Crystal record: Cs4SrCaMg2Bi4 (I-42m)

This crystal was built from Cs2SrMgBi2 (P-4m2) by replacing 50% of the Sr by Ca in an ordered pattern.

Method
Structure relaxed by HSE06 in the program VASP. Relaxed separately: r2SCAN (VASP) and the machine-learned potential PET-MAD-S 1.6.

Computing times, on virtual CPUs of a shared AMD EPYC server
Method | k-points | One run
HSE06 (VASP) | 2×2×2 | 6.2 min on 6 CPUs
r2SCAN (VASP) | 4×4×4 | 4.5 min on 4 CPUs
MS1 (VASP) | 4×4×4 | 4.4 min on 4 CPUs
rSCAN (VASP) | 4×4×4 | 4.3 min on 4 CPUs
HSEsol (VASP) | 2×2×2 | 4.8 min on 6 CPUs
PET-MAD-S 1.6 | n/a | under 1 s on 1 CPU
One run is the wall time to compute the 12-atom cell from scratch, at fixed geometry with those k-points, plus any analysis of its bands, orbitals and charges, which differs between methods. Semilocal runs correct the energies, forces and stresses of HSE06 (VASP) and HSEsol (VASP) for a coarse k-mesh, and a single run's time leaves them out.

Spin-orbit coupling is left out of the properties listed below, though the crystal holds Bi. The HSE06 k-mesh is coarse, which can put its gap about 0.05 eV off.

Structure
The crystal is tetragonal (I-42m). Its primitive cell in POSCAR format:
Cs4SrCaMg2Bi4
1.0
-5.3325 5.3325 0
-5.3325 -5.3325 0
5.3325 0 9.1414
Mg Ca Sr Cs Bi
2 1 1 4 4
Direct
0 0.5 0
0.5 0 0
0 0 0
0.5 0.5 0
0.4268 0.9283 0.3551
0.9283 0.4268 0.3551
0.0717 0.0717 0.6449
0.5732 0.5732 0.6449
0.6594 0.1483 0.8077
0.1483 0.6594 0.8077
0.8517 0.8517 0.1923
0.3406 0.3406 0.1923

Properties
Band gap (eV): HSE06 gives 1.11, r2SCAN gives 1.01
Formation energy (eV/atom): HSE06 gives −0.692, r2SCAN gives −0.759, PET-MAD-S 1.6 gives −0.768
Volume per atom (Å³): HSE06 gives 43.32, r2SCAN gives 43.23, PET-MAD-S 1.6 gives 43.47
Bulk modulus (GPa): PET-MAD-S 1.6 gives 16

In HSE06 the gap is indirect; the valence edge is mainly Bi p; the conduction edge is mainly Bi s and Mg s. Local-orbital PBEsol+D3 in the program SIESTA disagrees on the band gap, giving 0.56 eV. PBEsol in the program VASP disagrees on the band gap, giving 0.67 eV.

Stability
At 0 K, PET-MAD-S 1.6 finds no imaginary vibration in a supercell of 48 atoms.